Relaxed structures: Al4P3As

Biaxial strain was applied to Al4P3As in the (001) plane. Positive strain is tensile. The atoms and the rest of the lattice relaxed, so that the only stress is the imposed one.

Al4P3As (Amm2), -1.2% biaxial strain in the (001) plane, relaxed in LDA (VASP):
{"group": "Amm2", "cell": {"a": 3.838, "b": 7.675, "c": 11.115}, "sites": [["Al", "2a", 0, 0, 0.5047], ["Al", "2a", 0, 0, 0.9995], ["Al", "4e", 0.5, 0.2452, 0.7479], ["As", "2b", 0.5, 0, 0.3747], ["P", "2b", 0.5, 0, 0.8752], ["P", "4d", 0, 0.2492, 0.125]]}

Al4P3As (Amm2), -2.4% biaxial strain in the (001) plane, relaxed in LDA (VASP):
{"group": "Amm2", "cell": {"a": 3.791, "b": 7.582, "c": 11.246}, "sites": [["Al", "2a", 0, 0, 0.5047], ["Al", "2a", 0, 0, 0.9995], ["Al", "4e", 0.5, 0.2451, 0.7479], ["As", "2b", 0.5, 0, 0.3747], ["P", "2b", 0.5, 0, 0.8752], ["P", "4d", 0, 0.2491, 0.125]]}

Al4P3As (Amm2), -3.6% biaxial strain in the (001) plane, relaxed in LDA (VASP):
{"group": "Amm2", "cell": {"a": 3.744, "b": 7.488, "c": 11.373}, "sites": [["Al", "2a", 0, 0, 0.505], ["Al", "2a", 0, 0, 0.9991], ["Al", "4e", 0.5, 0.2455, 0.748], ["As", "2b", 0.5, 0, 0.3751], ["P", "2b", 0.5, 0, 0.8749], ["P", "4d", 0, 0.2486, 0.125]]}

Al4P3As (Amm2), -3.6% biaxial strain in the (001) plane, other dimensions held, relaxed in LDA (VASP):
{"group": "Amm2", "cell": {"a": 3.744, "b": 7.488, "c": 10.981}, "sites": [["Al", "2a", 0, 0, 0.505], ["Al", "2a", 0, 0, 0.9993], ["Al", "4e", 0.5, 0.2451, 0.7479], ["As", "2b", 0.5, 0, 0.3747], ["P", "2b", 0.5, 0, 0.8752], ["P", "4d", 0, 0.2486, 0.125]]}
